Computed properties of Ru4Rh5 (I4/mmm)

The starting structure is a calculated one from the Alexandria database (agm003268406).

Method
Our DFT code relaxed the cell in r2SCAN, with our DFT code's soft PAW datasets, plane waves to 500 eV, Gaussian smearing of 0.1 eV. That geometry also served for the hybrid HSE06 (our DFT code). A copy was also relaxed with PBEsol (our DFT code) and the machine-learned potential PET-OMAD-S.

Computing times, on virtual CPUs of a shared AMD EPYC server
Method | k-points | One run
r2SCAN (our DFT code) | 10×10×10 | 70 s on 1 CPU
r2SCAN (VASP) | 10×10×10 | not given
PBEsol (our DFT code) | 10×10×10 | 62 s on 1 CPU
r2SCAN-L (VASP) | 10×10×10 | not given
r2SCAN+rVV10 (VASP) | 10×10×10 | not given
HSE06 (our DFT code) | 10×10×10 | 55 s on 16 CPUs
PET-OMAD-S | n/a | under 1 s on 1 CPU
One run is the wall time to compute the 9-atom cell from scratch, at fixed geometry with those k-points, plus any analysis of its bands, orbitals and charges, which differs between methods.

HSE06 tends to make a metal's bands too wide and its moments too large, so a GGA is often nearer to measurement. The density of states is a broadened average over interpolated bands, and can be 20% or more from the value at the Fermi level itself.

Structure
Tetragonal, I4/mmm (No. 139), with a = 8.049 Å, c = 3.788 Å
Ru 8i (0, 0.340, 0)
Rh 2a (0, 0, 0), 8h (0.332, 0.332, 0)

Properties
Property | r2SCAN | HSE06 | PBEsol | PET-OMAD-S
Formation energy (eV/atom) | 0.014 | n/a | 0.012 | 0.036
Volume per atom (Å³) | 13.63 | n/a | 13.43 | 13.42
Bulk modulus (GPa) | n/a | n/a | 315 | 291
Density of states at E_F (states/eV per atom) | 0.90 | 0.71 | 0.93 | n/a
Shear modulus (GPa) | n/a | n/a | 199 | 192
Debye temperature from elasticity (K) | n/a | n/a | 551 | 541
Highest phonon at Γ (cm⁻¹) | n/a | n/a | 261 | 258

It has no band gap in r2SCAN, and the states at the Fermi level are mainly Rh d and Ru d. It has none in HSE06 either.

Stability
At 0 K, PBEsol finds no imaginary vibration at the zone centre.